Relaxed structures: PdAu2Zn2

In PdAu2Zn2, every Au atom was replaced by Cu, Ag or Hg. Each began in the structure of PdAu2Zn2, and the atoms and the lattice relaxed within its symmetry.

PdAu2Zn2 (R-3m), relaxed in PBEsol (VASP):
{"group": "R-3m", "cell": {"a": 4.303, "c": 14.147}, "sites": [["Au", "6c", 0, 0, 0.2119], ["Pd", "3a", 0, 0, 0], ["Zn", "6c", 0, 0, 0.3988]]}

PdAu2Zn2 (R-3m), relaxed in PBEsol+SOC (our DFT code):
{"group": "R-3m", "cell": {"a": 4.294, "c": 14.124}, "sites": [["Au", "6c", 0, 0, 0.2119], ["Pd", "3a", 0, 0, 0], ["Zn", "6c", 0, 0, 0.3988]]}

PdAu2Zn2 (R-3m), relaxed in r2SCAN+SOC (our DFT code):
{"group": "R-3m", "cell": {"a": 4.309, "c": 14.341}, "sites": [["Au", "6c", 0, 0, 0.2124], ["Pd", "3a", 0, 0, 0], ["Zn", "6c", 0, 0, 0.3977]]}

PdCu2Zn2 (R-3m), relaxed in PBEsol (VASP):
{"group": "R-3m", "cell": {"a": 4.122, "c": 13.066}, "sites": [["Cu", "6c", 0, 0, 0.203], ["Pd", "3a", 0, 0, 0], ["Zn", "6c", 0, 0, 0.4029]]}

PdCu2Zn2 (R-3m), relaxed in PBEsol+SOC (our DFT code):
{"group": "R-3m", "cell": {"a": 4.116, "c": 13.05}, "sites": [["Cu", "6c", 0, 0, 0.2032], ["Pd", "3a", 0, 0, 0], ["Zn", "6c", 0, 0, 0.403]]}

PdCu2Zn2 (R-3m), relaxed in r2SCAN+SOC (our DFT code):
{"group": "R-3m", "cell": {"a": 4.132, "c": 13.121}, "sites": [["Cu", "6c", 0, 0, 0.2029], ["Pd", "3a", 0, 0, 0], ["Zn", "6c", 0, 0, 0.4029]]}

PdAg2Zn2 (R-3m), relaxed in PBEsol (VASP):
{"group": "R-3m", "cell": {"a": 4.311, "c": 13.911}, "sites": [["Ag", "6c", 0, 0, 0.2087], ["Pd", "3a", 0, 0, 0], ["Zn", "6c", 0, 0, 0.3992]]}

PdAg2Zn2 (R-3m), relaxed in PBEsol+SOC (our DFT code):
{"group": "R-3m", "cell": {"a": 4.307, "c": 13.917}, "sites": [["Ag", "6c", 0, 0, 0.2089], ["Pd", "3a", 0, 0, 0], ["Zn", "6c", 0, 0, 0.3991]]}

PdAg2Zn2 (R-3m), relaxed in r2SCAN+SOC (our DFT code):
{"group": "R-3m", "cell": {"a": 4.335, "c": 14.06}, "sites": [["Ag", "6c", 0, 0, 0.2087], ["Pd", "3a", 0, 0, 0], ["Zn", "6c", 0, 0, 0.3982]]}

PdHg2Zn2 (R-3m), unstable to distortion according to a learned potential, relaxed in PBEsol (VASP):
{"group": "R-3m", "cell": {"a": 4.495, "c": 14.356}, "sites": [["Hg", "6c", 0, 0, 0.2084], ["Pd", "3a", 0, 0, 0], ["Zn", "6c", 0, 0, 0.3938]]}

PdHg2Zn2 (R-3m), unstable to distortion according to a learned potential, relaxed in PBEsol+SOC (our DFT code):
{"group": "R-3m", "cell": {"a": 4.475, "c": 14.281}, "sites": [["Hg", "6c", 0, 0, 0.2081], ["Pd", "3a", 0, 0, 0], ["Zn", "6c", 0, 0, 0.3939]]}

PdHg2Zn2 (R-3m), unstable to distortion according to a learned potential, relaxed in r2SCAN+SOC (our DFT code):
{"group": "R-3m", "cell": {"a": 4.495, "c": 14.53}, "sites": [["Hg", "6c", 0, 0, 0.2084], ["Pd", "3a", 0, 0, 0], ["Zn", "6c", 0, 0, 0.3921]]}

PdCu2Zn2 (R-3m), held on the lattice of PdAu2Zn2, relaxed in r2SCAN (VASP):
{"group": "R-3m", "cell": {"a": 4.321, "c": 14.389}, "sites": [["Cu", "6c", 0, 0, 0.1976], ["Pd", "3a", 0, 0, 0], ["Zn", "6c", 0, 0, 0.4017]]}

PdCu2Zn2 (R-3m), held on the lattice of PdAu2Zn2, relaxed in PBEsol (VASP):
{"group": "R-3m", "cell": {"a": 4.303, "c": 14.147}, "sites": [["Cu", "6c", 0, 0, 0.199], ["Pd", "3a", 0, 0, 0], ["Zn", "6c", 0, 0, 0.401]]}

PdCu2Zn2 (R-3m), held on the lattice of PdAu2Zn2, relaxed in PBEsol+SOC (our DFT code):
{"group": "R-3m", "cell": {"a": 4.294, "c": 14.122}, "sites": [["Cu", "6c", 0, 0, 0.1992], ["Pd", "3a", 0, 0, 0], ["Zn", "6c", 0, 0, 0.4012]]}

PdCu2Zn2 (R-3m), held on the lattice of PdAu2Zn2, relaxed in r2SCAN+SOC (our DFT code):
{"group": "R-3m", "cell": {"a": 4.309, "c": 14.341}, "sites": [["Cu", "6c", 0, 0, 0.1978], ["Pd", "3a", 0, 0, 0], ["Zn", "6c", 0, 0, 0.4017]]}
